Tetragonal HgMnPd from first principles

This crystal was modelled from MgTiPd (P21/m) by replacing Ti by Hf, then replacing Mg by Hg, then replacing Hf by Mn.

Method
Our DFT code relaxed the cell in PBEsol, with our DFT code's soft PAW datasets, plane waves to 420 eV, Gaussian smearing of 0.1 eV. That geometry also served for rMS-RPBEl (VASP). A copy was also relaxed with the machine-learned potential SevenNet-l3i5.

Computing times, on virtual CPUs of a shared Intel Xeon server
Method | k-points | One run
PBEsol (our DFT code) | 12×12×4 | 1.9 min on 2 CPUs
rMS-RPBEl (VASP) | 12×12×4 | not given
SevenNet-l3i5 | n/a | under 1 s on 1 CPU
One run is the wall time to compute the 6-atom cell from scratch, at fixed geometry with those k-points, plus any analysis of its bands, orbitals and charges, which differs between methods.

The cell's proportions changed by 31% as it relaxed. The formation energy's elemental references include antiferromagnetic fcc Mn. rMS-RPBEl is a regularised meta-GGA “made simple”, meant for molecules on metals. Bulk HgMnPd was computed with parallel spins. At its relaxed geometry under PBEsol, the lower of two antiparallel starts ends about 185 meV per magnetic atom lower, so the moment, gap and stability given are not the ground state's.

Structure
The crystal is tetragonal (P4/nmm). Its primitive cell in extended XYZ format, in Å:
6
Lattice="2.9162 0 0.2009 0 2.9231 0 -0.7656 0 11.1137" pbc="T T T"
Hg 0.642 2.192 1.308
Hg 1.508 0.731 10.006
Mn 0.397 2.192 4.875
Mn 1.754 0.731 6.439
Pd 0.189 2.192 7.894
Pd 1.962 0.731 3.421

Stability
At 0 K, PBEsol finds it unstable against strain. In PBEsol it is unstable against its elements.

Properties
Formation energy (eV/atom): PBEsol gives 0.026, SevenNet-l3i5 gives −0.149
Spin moment per atom (μB): PBEsol gives 1.02, rMS-RPBEl gives 1.15
Volume per atom (Å³): PBEsol gives 15.86, SevenNet-l3i5 gives 16.32
Bulk modulus (GPa): SevenNet-l3i5 gives 181

It has no band gap in PBEsol. r2SCAN in our DFT code has no result, as it relaxes the crystal to another structure.